Relaxed structures: Y3AlN4

One point defect at a time was put into Y3AlN4: N vacancy; Al vacancy; F interstitial. The perfect cell has 32 atoms. Its lattice was held, and the atoms relaxed.

Y3AlN4 (P-43m), relaxed in r2SCAN (VASP):
{"group": "P-43m", "cell": {"a": 5.041}, "sites": [["Al", "1a", 0, 0, 0], ["N", "4e", 0.2263, 0.2263, 0.7737], ["Y", "3c", 0, 0.5, 0.5]]}

A neutral N vacancy in Y3AlN4 (P-43m), 32-atom cell, spin-polarized, relaxed in r2SCAN (VASP):
{"group": "R3m", "cell": {"a": 14.259, "c": 8.732}, "sites": [["Al", "3a", 0, 0, 0.4723], ["Al", "9b", 0.0037, 0.5019, 0.5025], ["N", "9b", 0.0016, 0.5008, 0.7289], ["N", "9b", 0.0756, 0.1511, 0.4176], ["N", "9b", 0.1921, 0.096, 0.0942], ["N", "18c", 0.0135, 0.2539, 0.7599], ["Y", "9b", 0.082, 0.1641, 0.1593], ["Y", "9b", 0.1672, 0.0836, 0.8434], ["Y", "18c", 0, 0.2497, 0.5005]]}

A neutral N vacancy in Y3AlN4 (P-43m), 32-atom cell, spin-polarized, relaxed in PBEsol (Quantum ESPRESSO):
{"group": "R3m", "cell": {"a": 14.186, "c": 8.687}, "sites": [["Al", "3a", 0, 0, 0.4734], ["Al", "9b", 0.0035, 0.5017, 0.5026], ["N", "9b", 0.001, 0.5005, 0.7302], ["N", "9b", 0.0761, 0.1522, 0.4175], ["N", "9b", 0.1904, 0.0952, 0.0929], ["N", "18c", 0.0127, 0.2536, 0.7598], ["Y", "9b", 0.0823, 0.1645, 0.1597], ["Y", "9b", 0.167, 0.0835, 0.8423], ["Y", "18c", 0.0003, 0.2498, 0.5008]]}

A neutral Al vacancy in Y3AlN4 (P-43m), 32-atom cell, spin-polarized, relaxed in r2SCAN (VASP):
{"group": "I-43m", "cell": {"a": 10.083}, "sites": [["Al", "6b", 0, 0, 0.5], ["N", "8c", 0.1793, 0.1793, 0.8207], ["N", "24g", 0.1066, 0.1066, 0.3905], ["Y", "24g", 0.0045, 0.259, 0.259]]}

A neutral Al vacancy in Y3AlN4 (P-43m), 32-atom cell, spin-polarized, relaxed in PBEsol (Quantum ESPRESSO) (doubtful):
{"group": "I-43m", "cell": {"a": 10.031}, "sites": [["Al", "6b", 0, 0, 0.5], ["N", "8c", 0.1796, 0.1796, 0.8204], ["N", "24g", 0.1073, 0.1073, 0.3895], ["Y", "24g", 0.0042, 0.2591, 0.2591]]}

A neutral F interstitial in Y3AlN4 (P-43m), 32-atom cell, relaxed in r2SCAN (VASP):
{"group": "R3m", "cell": {"a": 14.259, "c": 8.732}, "sites": [["Al", "3a", 0, 0, 0.4555], ["Al", "9b", 0.013, 0.5065, 0.4966], ["F", "3a", 0, 0, 0.6652], ["N", "3a", 0, 0, 0.9697], ["N", "9b", 0.0086, 0.5043, 0.7223], ["N", "9b", 0.0749, 0.1498, 0.4088], ["N", "9b", 0.2054, 0.1027, 0.0954], ["N", "18c", 0.0113, 0.2504, 0.7485], ["Y", "9b", 0.0777, 0.1554, 0.1463], ["Y", "9b", 0.1648, 0.0824, 0.8441], ["Y", "18c", 0.0836, 0.4157, 0.155]]}

A neutral F interstitial in Y3AlN4 (P-43m), 32-atom cell, relaxed in PBEsol (Quantum ESPRESSO):
{"group": "R3m", "cell": {"a": 14.186, "c": 8.687}, "sites": [["Al", "3a", 0, 0, 0.4544], ["Al", "9b", 0.0129, 0.5065, 0.4969], ["F", "3a", 0, 0, 0.6674], ["N", "3a", 0, 0, 0.9706], ["N", "9b", 0.0081, 0.504, 0.7237], ["N", "9b", 0.0755, 0.1509, 0.4085], ["N", "9b", 0.2043, 0.1021, 0.0944], ["N", "18c", 0.0105, 0.2503, 0.7481], ["Y", "9b", 0.0778, 0.1555, 0.1463], ["Y", "9b", 0.1645, 0.0823, 0.8434], ["Y", "18c", 0.0834, 0.4157, 0.1552]]}
